Relaxed structures: Ba2SrSeO6

In Ba2SrSeO6, every Se atom was replaced by S or W. Each began in the structure of Ba2SrSeO6, and the atoms and the lattice relaxed within its symmetry.

Ba2SrSeO6 (Fm-3m), relaxed in SCAN+rVV10 (VASP):
{"group": "Fm-3m", "cell": {"a": 8.36}, "sites": [["Ba", "8c", 0.25, 0.25, 0.25], ["O", "24e", 0, 0, 0.2831], ["Se", "4b", 0, 0, 0.5], ["Sr", "4a", 0, 0, 0]]}

Ba2SrSeO6 (Fm-3m), relaxed in r2SCAN+D3(BJ)-ATM (our DFT code):
{"group": "Fm-3m", "cell": {"a": 8.356}, "sites": [["Ba", "8c", 0.25, 0.25, 0.25], ["O", "24e", 0, 0, 0.2835], ["Se", "4b", 0, 0, 0.5], ["Sr", "4a", 0, 0, 0]]}

Ba2SrSeO6 (Fm-3m), relaxed in optB88-vdW (SIESTA):
{"group": "Fm-3m", "cell": {"a": 8.504}, "sites": [["Ba", "8c", 0.25, 0.25, 0.25], ["O", "24e", 0, 0, 0.278], ["Se", "4b", 0, 0, 0.5], ["Sr", "4a", 0, 0, 0]]}

Ba2SrSO6 (Fm-3m), relaxed in r2SCAN (our DFT code):
{"group": "Fm-3m", "cell": {"a": 8.183}, "sites": [["Ba", "8c", 0.25, 0.25, 0.25], ["O", "24e", 0, 0, 0.2928], ["S", "4b", 0, 0, 0.5], ["Sr", "4a", 0, 0, 0]]}

Ba2SrSO6 (Fm-3m), relaxed in SCAN+rVV10 (VASP):
{"group": "Fm-3m", "cell": {"a": 8.155}, "sites": [["Ba", "8c", 0.25, 0.25, 0.25], ["O", "24e", 0, 0, 0.2927], ["S", "4b", 0, 0, 0.5], ["Sr", "4a", 0, 0, 0]]}

Ba2SrSO6 (Fm-3m), relaxed in r2SCAN+D3(BJ)-ATM (our DFT code):
{"group": "Fm-3m", "cell": {"a": 8.162}, "sites": [["Ba", "8c", 0.25, 0.25, 0.25], ["O", "24e", 0, 0, 0.2926], ["S", "4b", 0, 0, 0.5], ["Sr", "4a", 0, 0, 0]]}

Ba2SrSO6 (Fm-3m), relaxed in HSE06 (our DFT code):
{"group": "Fm-3m", "cell": {"a": 8.157}, "sites": [["Ba", "8c", 0.25, 0.25, 0.25], ["O", "24e", 0, 0, 0.2937], ["S", "4b", 0, 0, 0.5], ["Sr", "4a", 0, 0, 0]]}

Ba2SrSO6 (Fm-3m), relaxed in optB88-vdW (SIESTA):
{"group": "Fm-3m", "cell": {"a": 8.252}, "sites": [["Ba", "8c", 0.25, 0.25, 0.25], ["O", "24e", 0, 0, 0.2891], ["S", "4b", 0, 0, 0.5], ["Sr", "4a", 0, 0, 0]]}

Ba2SrWO6 (Fm-3m), unstable to distortion according to a learned potential, relaxed in PBEsol (our DFT code):
{"group": "Fm-3m", "cell": {"a": 8.56}, "sites": [["Ba", "8c", 0.25, 0.25, 0.25], ["O", "24e", 0, 0, 0.2757], ["Sr", "4a", 0, 0, 0], ["W", "4b", 0, 0, 0.5]]}

Ba2SrWO6 (Fm-3m), unstable to distortion according to a learned potential, relaxed in SCAN+rVV10 (VASP):
{"group": "Fm-3m", "cell": {"a": 8.592}, "sites": [["Ba", "8c", 0.25, 0.25, 0.25], ["O", "24e", 0, 0, 0.2764], ["Sr", "4a", 0, 0, 0], ["W", "4b", 0, 0, 0.5]]}

Ba2SrWO6 (Fm-3m), unstable to distortion according to a learned potential, relaxed in r2SCAN+D3(BJ)-ATM (our DFT code):
{"group": "Fm-3m", "cell": {"a": 8.59}, "sites": [["Ba", "8c", 0.25, 0.25, 0.25], ["O", "24e", 0, 0, 0.2766], ["Sr", "4a", 0, 0, 0], ["W", "4b", 0, 0, 0.5]]}

Ba2SrWO6 (Fm-3m), held on the lattice of Ba2SrSeO6, relaxed in r2SCAN (our DFT code):
{"group": "Fm-3m", "cell": {"a": 8.378}, "sites": [["Ba", "8c", 0.25, 0.25, 0.25], ["O", "24e", 0, 0, 0.2739], ["Sr", "4a", 0, 0, 0], ["W", "4b", 0, 0, 0.5]]}

Ba2SrWO6 (Fm-3m), held on the lattice of Ba2SrSeO6, relaxed in PBEsol (our DFT code):
{"group": "Fm-3m", "cell": {"a": 8.33}, "sites": [["Ba", "8c", 0.25, 0.25, 0.25], ["O", "24e", 0, 0, 0.2728], ["Sr", "4a", 0, 0, 0], ["W", "4b", 0, 0, 0.5]]}

Ba2SrWO6 (Fm-3m), held on the lattice of Ba2SrSeO6, relaxed in SCAN+rVV10 (VASP):
{"group": "Fm-3m", "cell": {"a": 8.361}, "sites": [["Ba", "8c", 0.25, 0.25, 0.25], ["O", "24e", 0, 0, 0.2735], ["Sr", "4a", 0, 0, 0], ["W", "4b", 0, 0, 0.5]]}

Ba2SrWO6 (Fm-3m), held on the lattice of Ba2SrSeO6, relaxed in r2SCAN+D3(BJ)-ATM (our DFT code):
{"group": "Fm-3m", "cell": {"a": 8.356}, "sites": [["Ba", "8c", 0.25, 0.25, 0.25], ["O", "24e", 0, 0, 0.2737], ["Sr", "4a", 0, 0, 0], ["W", "4b", 0, 0, 0.5]]}

Ba2SrWO6 (Fm-3m), held on the lattice of Ba2SrSeO6, relaxed in HSE06 (our DFT code):
{"group": "Fm-3m", "cell": {"a": 8.355}, "sites": [["Ba", "8c", 0.25, 0.25, 0.25], ["O", "24e", 0, 0, 0.2742], ["Sr", "4a", 0, 0, 0], ["W", "4b", 0, 0, 0.5]]}

Ba2SrWO6 (Fm-3m), held on the lattice of Ba2SrSeO6, relaxed in optB88-vdW (SIESTA):
{"group": "Fm-3m", "cell": {"a": 8.505}, "sites": [["Ba", "8c", 0.25, 0.25, 0.25], ["O", "24e", 0, 0, 0.2739], ["Sr", "4a", 0, 0, 0], ["W", "4b", 0, 0, 0.5]]}
